Relaxed structures: Al3SiCP2N

The N and P atoms of Al3SiCP2N were arranged in different patterns on the sites that they share. All patterns used one cell of 16 atoms with 6 of these sites, and the atoms and the lattice relaxed.

Al3SiCP2N (Pm), Pm order with 62% unlike pairs, relaxed in HSE06 (VASP):
{"group": "Pm", "cell": {"a": 5.688, "b": 3.376, "c": 6.067, "beta": 90.03}, "sites": [["Al", "1a", 0.039, 0, 0.9699], ["Al", "1a", 0.5286, 0, 0.7065], ["Al", "1b", 0.4619, 0.5, 0.1279], ["C", "1a", 0.8792, 0, 0.6759], ["N", "1a", 0.3761, 0, 0.9879], ["P", "1b", 0.3592, 0.5, 0.5013], ["P", "1b", 0.8742, 0.5, 0.1796], ["Si", "1b", 0.9671, 0.5, 0.5421]]}

Al3SiCP2N (Pm), Pm order with 62% unlike pairs, relaxed in PBEsol (VASP):
{"group": "Pm", "cell": {"a": 5.695, "b": 3.379, "c": 6.077, "beta": 90.03}, "sites": [["Al", "1a", 0.039, 0, 0.9699], ["Al", "1a", 0.5292, 0, 0.7065], ["Al", "1b", 0.4614, 0.5, 0.1273], ["C", "1a", 0.8794, 0, 0.676], ["N", "1a", 0.3762, 0, 0.9878], ["P", "1b", 0.3594, 0.5, 0.5006], ["P", "1b", 0.8739, 0.5, 0.1801], ["Si", "1b", 0.9667, 0.5, 0.5429]]}

Al3SiCP2N (Pm), Pm order with 62% unlike pairs, relaxed in r2SCAN (VASP):
{"group": "Pm", "cell": {"a": 5.696, "b": 3.382, "c": 6.073, "beta": 90.02}, "sites": [["Al", "1a", 0.0386, 0, 0.9705], ["Al", "1a", 0.5281, 0, 0.706], ["Al", "1b", 0.4623, 0.5, 0.1279], ["C", "1a", 0.8789, 0, 0.6764], ["N", "1a", 0.3759, 0, 0.9877], ["P", "1b", 0.3596, 0.5, 0.5011], ["P", "1b", 0.8742, 0.5, 0.1794], ["Si", "1b", 0.9676, 0.5, 0.5421]]}

Al3SiCP2N (Cm), relaxed in PBEsol (VASP):
{"group": "Cm", "cell": {"a": 11.298, "b": 6.858, "c": 8.268, "beta": 132.83}, "sites": [["Al", "2a", 0.0903, 0, 0.1743], ["Al", "2a", 0.1122, 0.5, 0.2166], ["Al", "4b", 0.2197, 0.2811, 0.986], ["Al", "4b", 0.3391, 0.2723, 0.6485], ["C", "4b", 0.0173, 0.2548, 0.6478], ["N", "2a", 0.195, 0.5, 0.5148], ["N", "2a", 0.2766, 0.5, 0.1985], ["P", "2a", 0.1814, 0, 0.5112], ["P", "2a", 0.2964, 0, 0.1856], ["P", "4b", 0.4301, 0.244, 0.993], ["Si", "2a", 0.0293, 0.5, 0.532], ["Si", "2a", 0.4829, 0.5, 0.4987]]}

Al3SiCP2N (Cm), relaxed in r2SCAN (VASP):
{"group": "Cm", "cell": {"a": 11.32, "b": 6.873, "c": 8.278, "beta": 132.96}, "sites": [["Al", "2a", 0.089, 0, 0.1749], ["Al", "2a", 0.1122, 0.5, 0.2144], ["Al", "4b", 0.2222, 0.2794, 0.9869], ["Al", "4b", 0.3385, 0.2722, 0.6489], ["C", "4b", 0.017, 0.2547, 0.6491], ["N", "2a", 0.1953, 0.5, 0.5129], ["N", "2a", 0.2762, 0.5, 0.1962], ["P", "2a", 0.1813, 0, 0.5112], ["P", "2a", 0.2936, 0, 0.1855], ["P", "4b", 0.4314, 0.2447, 0.9941], ["Si", "2a", 0.0271, 0.5, 0.5304], ["Si", "2a", 0.4834, 0.5, 0.4988]]}

Al3SiCP2N (P1), relaxed in PBEsol (VASP):
16
Lattice="-5.7295 3.3754 0.0118 5.7706 3.4445 0.0109 0.015 -3.43 -6.0307" pbc="T T T"
P -2.089 -0.081 -5.996
N 3.6 0.033 -6.007
Al 0.192 0.156 -5.953
Al -0.116 3.263 -5.931
Al 2.836 0.037 -4.231
Al -3.166 -0.061 -4.035
C 0.833 0.02 -4.001
C 0.626 3.372 -3.986
Si 0.188 1.663 -3.23
Si -5.457 1.685 -3.021
P -2.076 1.655 -3.023
P 3.817 1.731 -2.993
P 0.725 1.675 -1.083
N 0.757 5.101 -1.087
Al -3.029 1.512 -0.935
Al 3.005 1.921 -0.885

Al3SiCP2N (P1), relaxed in r2SCAN (VASP):
16
Lattice="-5.7271 3.3894 0.0094 5.7626 3.4493 0.0114 0.0163 -3.4379 -6.0305" pbc="T T T"
P -2.096 -0.07 -6.003
N 3.592 0.025 -6.008
Al 0.182 0.152 -5.958
Al -0.113 3.283 -5.933
Al 2.832 0.03 -4.227
Al -3.147 -0.055 -4.035
C 0.829 0.028 -4.007
C 0.637 3.377 -3.989
Si 0.182 1.671 -3.225
Si -5.469 1.692 -3.022
P -2.081 1.664 -3.025
P 3.801 1.73 -2.996
P 0.725 1.683 -1.082
N 0.756 5.108 -1.079
Al -3.019 1.521 -0.933
Al 3.001 1.923 -0.887

Al3SiCP2N (Pm), Pm order with 46% unlike pairs, relaxed in HSE06 (VASP):
{"group": "Pm", "cell": {"a": 5.515, "b": 3.38, "c": 6.211, "beta": 90.62}, "sites": [["Al", "1a", 0.5226, 0, 0.3661], ["Al", "1a", 0.9616, 0, 0.0407], ["Al", "1b", 0.4587, 0.5, 0.7805], ["C", "1a", 0.8967, 0, 0.3578], ["N", "1b", 0.3632, 0.5, 0.4829], ["P", "1a", 0.3776, 0, 0.0109], ["P", "1b", 0.8755, 0.5, 0.8018], ["Si", "1b", 0.0293, 0.5, 0.4682]]}

Al3SiCP2N (Pm), Pm order with 46% unlike pairs, relaxed in PBEsol (VASP):
{"group": "Pm", "cell": {"a": 5.489, "b": 3.368, "c": 6.258, "beta": 90.65}, "sites": [["Al", "1a", 0.5234, 0, 0.3676], ["Al", "1a", 0.9581, 0, 0.0424], ["Al", "1b", 0.4562, 0.5, 0.7793], ["C", "1a", 0.8971, 0, 0.3586], ["N", "1b", 0.3649, 0.5, 0.4815], ["P", "1a", 0.379, 0, 0.0132], ["P", "1b", 0.8772, 0.5, 0.7999], ["Si", "1b", 0.0293, 0.5, 0.4664]]}

Al3SiCP2N (Pm), Pm order with 46% unlike pairs, relaxed in r2SCAN (VASP):
{"group": "Pm", "cell": {"a": 5.533, "b": 3.389, "c": 6.21, "beta": 90.6}, "sites": [["Al", "1a", 0.5218, 0, 0.3653], ["Al", "1a", 0.963, 0, 0.0404], ["Al", "1b", 0.46, 0.5, 0.7809], ["C", "1a", 0.8958, 0, 0.3573], ["N", "1b", 0.3634, 0.5, 0.4833], ["P", "1a", 0.3774, 0, 0.0104], ["P", "1b", 0.8752, 0.5, 0.8027], ["Si", "1b", 0.0286, 0.5, 0.4687]]}
